Relaxed structures: ZrPtSi

Films of ZrPtSi with (001) faces were cut to different thicknesses. Each has the bulk's composition, and bare surfaces. The in-plane lattice was held at the bulk's, and all atoms relaxed.

The (001) surface of ZrPtSi (Pnma), 7.5 Å film, relaxed in PBEsol (Quantum ESPRESSO):
12
Lattice="6.578 0 0 0 3.8831 0 0 0 19.4478" pbc="T T F"
Zr 0.193 2.912 6.638
Si 4.681 0.971 6.797
Pt 2.275 0.971 7.41
Pt 4.314 2.912 8.333
Si 1.837 2.912 8.792
Zr 6.435 0.971 9.118
Zr 3.146 0.971 10.33
Si 5.126 2.912 10.656
Pt 1.025 2.912 11.115
Pt 5.564 0.971 12.038
Si 1.392 0.971 12.651
Zr 3.482 2.912 12.809

The (001) surface of ZrPtSi (Pnma), 11.3 Å film, relaxed in PBEsol (Quantum ESPRESSO):
18
Lattice="6.578 0 0 0 3.8831 0 0 0 23.2158" pbc="T T F"
Zr 0.155 2.912 6.633
Si 4.674 0.971 6.814
Pt 2.254 0.971 7.426
Pt 4.292 2.912 8.317
Si 1.801 2.912 8.778
Zr 6.383 0.971 9.168
Zr 3.153 0.971 10.308
Si 5.028 2.912 10.674
Pt 0.947 2.912 11.111
Pt 5.631 0.971 12.105
Si 1.55 0.971 12.542
Zr 3.425 2.912 12.907
Zr 0.195 2.912 14.048
Si 4.777 0.971 14.438
Pt 2.286 0.971 14.899
Pt 4.324 2.912 15.79
Si 1.904 2.912 16.402
Zr 6.423 0.971 16.583

The (001) surface of ZrPtSi (Pnma), 15.1 Å film, relaxed in PBEsol (Quantum ESPRESSO):
24
Lattice="6.578 0 0 0 3.8831 0 0 0 26.9839" pbc="T T F"
Zr 0.171 2.912 6.627
Si 4.689 0.971 6.814
Pt 2.267 0.971 7.425
Pt 4.306 2.912 8.326
Si 1.808 2.912 8.777
Zr 6.399 0.971 9.169
Zr 3.162 0.971 10.297
Si 5.035 2.912 10.676
Pt 0.964 2.912 11.108
Pt 5.638 0.971 12.084
Si 1.563 0.971 12.53
Zr 3.466 2.912 12.944
Zr 0.177 2.912 14.04
Si 4.852 0.971 14.454
Pt 2.349 0.971 14.9
Pt 4.253 2.912 15.876
Si 1.746 2.912 16.308
Zr 6.451 0.971 16.687
Zr 3.11 0.971 17.815
Si 5.097 2.912 18.207
Pt 1.017 2.912 18.657
Pt 5.556 0.971 19.559
Si 1.4 0.971 20.17
Zr 3.46 2.912 20.357

The (001) surface of ZrPtSi (Pnma), 18.8 Å film, relaxed in PBEsol (Quantum ESPRESSO):
30
Lattice="6.578 0 0 0 3.8831 0 0 0 30.7519" pbc="T T F"
Zr 0.151 2.912 6.628
Si 4.667 0.971 6.809
Pt 2.25 0.971 7.431
Pt 4.283 2.912 8.324
Si 1.791 2.912 8.776
Zr 6.38 0.971 9.164
Zr 3.146 0.971 10.3
Si 5.021 2.912 10.675
Pt 0.945 2.912 11.106
Pt 5.619 0.971 12.083
Si 1.546 0.971 12.531
Zr 3.445 2.912 12.942
Zr 0.165 2.912 14.037
Si 4.84 0.971 14.453
Pt 2.331 0.971 14.901
Pt 4.247 2.912 15.851
Si 1.738 2.912 16.299
Zr 6.413 0.971 16.715
Zr 3.133 0.971 17.81
Si 5.032 2.912 18.221
Pt 0.959 2.912 18.669
Pt 5.633 0.971 19.646
Si 1.557 0.971 20.077
Zr 3.432 2.912 20.452
Zr 0.198 2.912 21.588
Si 4.787 0.971 21.975
Pt 2.295 0.971 22.428
Pt 4.328 2.912 23.321
Si 1.911 2.912 23.942
Zr 6.427 0.971 24.124
